Relaxed structures: ZrSSe

Sheets with different numbers of (0001) layers were taken from layered ZrSSe, stacked as in the bulk. Each sheet stands free in vacuum, and its atoms and in-plane lattice relaxed.

A sheet of ZrSSe (P3m1), 1 layer, relaxed in r2SCAN+D3(BJ) (VASP):
3
Lattice="3.7353 0 0 -1.8676 3.2348 0 0 0 16.0551" pbc="T T F"
Se 1.868 1.078 6.527
Zr 0 2.157 8.145
S 0 0 9.531

A sheet of ZrSSe (P3m1), 2 layers, relaxed in r2SCAN+D3(BJ) (VASP):
6
Lattice="3.7311 0 0 -1.8656 3.2313 0 0 0 21.9404" pbc="T T F"
Se 1.866 1.077 6.45
Zr 0 2.154 8.069
S 0 0 9.456
Se 1.866 1.077 12.488
Zr 0 2.154 14.105
S 0 0 15.493

A sheet of ZrSSe (P3m1), 3 layers, relaxed in r2SCAN+D3(BJ) (VASP):
9
Lattice="3.7298 0 0 -1.8649 3.2301 0 0 0 27.8256" pbc="T T F"
Se 1.865 1.077 6.382
Zr 0 2.153 8.002
S 0 0 9.389
Se 1.865 1.077 12.412
Zr 0 2.153 14.029
S 0 0 15.416
Se 1.865 1.077 18.441
Zr 0 2.153 20.059
S 0 0 21.447

A sheet of ZrSSe (P3m1), 5 layers, relaxed in r2SCAN+D3(BJ) (VASP):
15
Lattice="3.7283 0 0 -1.8641 3.2288 0 0 0 39.596" pbc="T T F"
Se 1.864 1.076 6.234
Zr 0 2.153 7.854
S 0 0 9.242
Se 1.864 1.076 12.271
Zr 0 2.153 13.888
S 0 0 15.276
Se 1.864 1.076 18.296
Zr 0 2.153 19.913
S 0 0 21.301
Se 1.864 1.076 24.322
Zr 0 2.153 25.94
S 0 0 27.328
Se 1.864 1.076 30.36
Zr 0 2.153 31.979
S 0 0 33.368
